Relaxed structures: NbCrN

A uniaxial stress strained NbCrN along [110]. Positive strain is tensile. The atoms and the rest of the lattice relaxed, so that the only stress is the imposed one.

NbCrN (P4/nmm), relaxed in rMS-RPBEl (VASP):
{"group": "P4/nmm", "origin": 2, "cell": {"a": 3.005, "c": 7.364}, "sites": [["Cr", "2c", 0.25, 0.25, 0.9159], ["N", "2c", 0.25, 0.25, 0.6374], ["Nb", "2c", 0.25, 0.25, 0.3213]]}

NbCrN (P4/nmm), -0.5% uniaxial strain along [110], relaxed in r2SCAN (VASP):
{"group": "Cmme", "cell": {"a": 4.23, "b": 4.254, "c": 7.368}, "sites": [["Cr", "4g", 0, 0.25, 0.9156], ["N", "4g", 0, 0.25, 0.6375], ["Nb", "4g", 0, 0.25, 0.3212]]}

NbCrN (P4/nmm), -0.5% uniaxial strain along [110], relaxed in PBEsol (VASP):
{"group": "Cmme", "cell": {"a": 4.218, "b": 4.242, "c": 7.275}, "sites": [["Cr", "4g", 0, 0.25, 0.9144], ["N", "4g", 0, 0.25, 0.639], ["Nb", "4g", 0, 0.25, 0.3253]]}

NbCrN (P4/nmm), -0.5% uniaxial strain along [110], relaxed in rMS-RPBEl (VASP):
{"group": "Cmme", "cell": {"a": 4.229, "b": 4.253, "c": 7.373}, "sites": [["Cr", "4g", 0, 0.25, 0.9159], ["N", "4g", 0, 0.25, 0.6373], ["Nb", "4g", 0, 0.25, 0.321]]}

NbCrN (P4/nmm), +0.5% uniaxial strain along [110], relaxed in r2SCAN (VASP):
{"group": "Cmme", "cell": {"a": 4.248, "b": 4.273, "c": 7.35}, "sites": [["Cr", "4g", 0, 0.25, 0.0843], ["N", "4g", 0, 0.25, 0.3623], ["Nb", "4g", 0, 0.25, 0.6783]]}

NbCrN (P4/nmm), +0.5% uniaxial strain along [110], relaxed in PBEsol (VASP):
{"group": "Cmme", "cell": {"a": 4.237, "b": 4.26, "c": 7.259}, "sites": [["Cr", "4g", 0, 0.25, 0.0855], ["N", "4g", 0, 0.25, 0.3607], ["Nb", "4g", 0, 0.25, 0.6742]]}

NbCrN (P4/nmm), +0.5% uniaxial strain along [110], relaxed in rMS-RPBEl (VASP):
{"group": "Cmme", "cell": {"a": 4.247, "b": 4.271, "c": 7.355}, "sites": [["Cr", "4g", 0, 0.25, 0.0841], ["N", "4g", 0, 0.25, 0.3626], ["Nb", "4g", 0, 0.25, 0.6784]]}

NbCrN (P4/nmm), +1% uniaxial strain along [110], relaxed in r2SCAN (VASP):
{"group": "Cmme", "cell": {"a": 4.245, "b": 4.294, "c": 7.342}, "sites": [["Cr", "4g", 0, 0.25, 0.0843], ["N", "4g", 0, 0.25, 0.3622], ["Nb", "4g", 0, 0.25, 0.6781]]}

NbCrN (P4/nmm), +1% uniaxial strain along [110], relaxed in PBEsol (VASP):
{"group": "Cmme", "cell": {"a": 4.234, "b": 4.281, "c": 7.251}, "sites": [["Cr", "4g", 0, 0.25, 0.0854], ["N", "4g", 0, 0.25, 0.3605], ["Nb", "4g", 0, 0.25, 0.6739]]}

NbCrN (P4/nmm), +1% uniaxial strain along [110], relaxed in rMS-RPBEl (VASP):
{"group": "Cmme", "cell": {"a": 4.245, "b": 4.293, "c": 7.347}, "sites": [["Cr", "4g", 0, 0.25, 0.0841], ["N", "4g", 0, 0.25, 0.3625], ["Nb", "4g", 0, 0.25, 0.6782]]}

NbCrN (P4/nmm), +1% uniaxial strain along [110], other dimensions held, relaxed in r2SCAN (VASP):
{"group": "Cmme", "cell": {"a": 4.251, "b": 4.294, "c": 7.359}, "sites": [["Cr", "4g", 0, 0.25, 0.0843], ["N", "4g", 0, 0.25, 0.3621], ["Nb", "4g", 0, 0.25, 0.6782]]}

NbCrN (P4/nmm), +1% uniaxial strain along [110], other dimensions held, relaxed in PBEsol (VASP):
{"group": "Cmme", "cell": {"a": 4.239, "b": 4.281, "c": 7.267}, "sites": [["Cr", "4g", 0, 0.25, 0.0855], ["N", "4g", 0, 0.25, 0.3604], ["Nb", "4g", 0, 0.25, 0.674]]}

NbCrN (P4/nmm), +1% uniaxial strain along [110], other dimensions held, relaxed in rMS-RPBEl (VASP):
{"group": "Cmme", "cell": {"a": 4.25, "b": 4.293, "c": 7.364}, "sites": [["Cr", "4g", 0, 0.25, 0.0841], ["N", "4g", 0, 0.25, 0.3623], ["Nb", "4g", 0, 0.25, 0.6784]]}
